Crystal record: Rb2BaThSe4 (P2/m)

This crystal was built from Rb2CaThSe4 (P2/m) by replacing Ca by Ba.

r2SCAN: meta-GGA DFT (our DFT code), gave the structure
HSE06: hybrid DFT (VASP), at the r2SCAN geometry
PBEsol: plane-wave DFT (our DFT code), relaxed for itself
r2SCAN+D3(BJ)+SOC: meta-GGA DFT (our DFT code), relaxed for itself

Computing times, on virtual CPUs of a shared AMD EPYC server
Method | k-points | One run
r2SCAN (our DFT code) | 4×6×3 | 80 s on 1 CPU
PBEsol (our DFT code) | 4×6×3 | 38 s on 1 CPU
r2SCAN+D3(BJ)+SOC (our DFT code) | 4×6×3 | 60 s on 2 CPUs
TASK (VASP) | 4×6×3 | not given
HSE06 (VASP) | 2×4×2 | not given
DD-PBE0 (VASP) | 2×4×2 | not given
One run is the wall time to compute the 8-atom cell from scratch, at fixed geometry with those k-points, plus any analysis of its bands, orbitals and charges, which differs between methods. One run of DD-PBE0 (VASP) leaves out the run for its permittivity.

The crystal is monoclinic (P2/m). Its primitive cell in POSCAR format:
Rb2BaThSe4
1.0
8.0068 0 0.0469
0 4.5206 0
-2.644 0 7.9214
Ba Se Rb Th
1 4 2 1
Direct
0 0.5 0.5
0.2701 0 0.7069
0.7299 0 0.2931
0.2903 0.5 0.2985
0.7097 0.5 0.7015
0 0 0
0.5 0.5 0
0.5 0 0.5

Rb has 6 Se at 3.41 to 3.74 Å; Ba has 6 Se at 3.23 to 3.27 Å; Th has 6 Se at 2.89 to 3.00 Å.

Property | r2SCAN | HSE06 | PBEsol | r2SCAN+D3(BJ)+SOC
Band gap (eV) | 2.37 | 2.76 | 1.91 | 2.26
Formation energy (eV/atom) | −1.967 | n/a | −1.670 | −1.973
Volume per atom (Å³) | 35.91 | n/a | 34.55 | 35.16
Mean static permittivity | 11.5 | n/a | 12.2 | n/a
Bulk modulus (GPa) | n/a | n/a | 31 | n/a
Harmonic-mean electron mass (m_e) | 0.749 | n/a | 0.683 | 0.720

In r2SCAN the valence edge is mainly Se p; the conduction edge is mainly Th d. TASK in the program VASP disagrees on the harmonic-mean electron mass, giving 1.361 m_e.

At 0 K, r2SCAN finds no imaginary vibration at the zone centre.